Tetragonal Cu2NiAsS4 from first principles

The starting structure is a calculated one from the Alexandria database (agm004872802).

Our DFT code relaxed the cell in r2SCAN, with our DFT code's soft PAW datasets, plane waves to 500 eV, Gaussian smearing of 0.1 eV. That geometry also served for the hybrid HSE06 (our DFT code). A copy was also relaxed with PBEsol (our DFT code).

Computing times, on virtual CPUs of a shared AMD EPYC server
Method | k-points | One run
r2SCAN (our DFT code) | 10×10×10 | 2.7 min on 1 CPU
r2SCAN (VASP) | 10×10×10 | not given
PBEsol (our DFT code) | 10×10×10 | 1.8 min on 1 CPU
r2SCAN (our DFT code, second run) | 10×10×10 | 2.2 min on 1 CPU
HSE06 (our DFT code) | 10×10×10 | 2.8 min on 16 CPUs
HISS (our DFT code) | 10×10×10 | 2.1 min on 16 CPUs
PBEsol+DMFT (w2dynamics) | 8×8×8 | not given
One run is the wall time to compute the 8-atom cell from scratch, at fixed geometry with those k-points, plus any analysis of its bands, orbitals and charges, which differs between methods. DMFT's k-points and times are for primitive cells, which can have fewer atoms, and one run covers its bands and all the iterations of its loop.

The properties listed below are for a state with no moment on Ni. The formation energy's elemental references include the S8 molecule. HSE06 tends to make a metal's bands too wide and its moments too large, so a GGA is often nearer to measurement. The density of states is a broadened average over interpolated bands, and can be 20% or more from the value at the Fermi level itself.

Formation energy (eV/atom): r2SCAN gives −0.278, PBEsol gives −0.252
Volume per atom (Å³): r2SCAN gives 17.79, PBEsol gives 17.43
Bulk modulus (GPa): PBEsol gives 87
Density of states at E_F (states/eV per atom): r2SCAN gives 0.55, HSE06 gives 0.39, PBEsol gives 0.52
Shear modulus (GPa): PBEsol gives 27
Debye temperature from elasticity (K): PBEsol gives 311

It has no band gap in r2SCAN, and the states at the Fermi level are mainly S p and Ni d. It has none in HSE06 or HISS either. The machine-learned potential MACE-MPA-0 disagrees on the bulk modulus, giving 61 GPa. Dynamical mean-field theory (PBEsol+DMFT in w2dynamics; U = 8.5 eV and J = 0.93 eV on Ni d; a static U of 2 eV on As p and 3 eV on S p) describes the paramagnet at 600 K. Such results depend on U and J, and some true Mott insulators stay metals. The paramagnet is a Fermi liquid. It has a mass enhancement of 2.0 and no large unscreened d moment.

At 0 K, PBEsol finds no imaginary vibration at the zone centre.

data_Cu2NiAsS4
_symmetry_space_group_name_H-M 'I-42m'
_symmetry_Int_Tables_number 121
_cell_length_a 5.24
_cell_length_b 5.24
_cell_length_c 10.366
_cell_angle_alpha 90
_cell_angle_beta 90
_cell_angle_gamma 90
loop_
_atom_site_label
_atom_site_fract_x
_atom_site_fract_y
_atom_site_fract_z
S1 0.2377 0.2377 0.1244
Ni1 0 0 0
Cu1 0 0.5 0.25
As1 0 0 0.5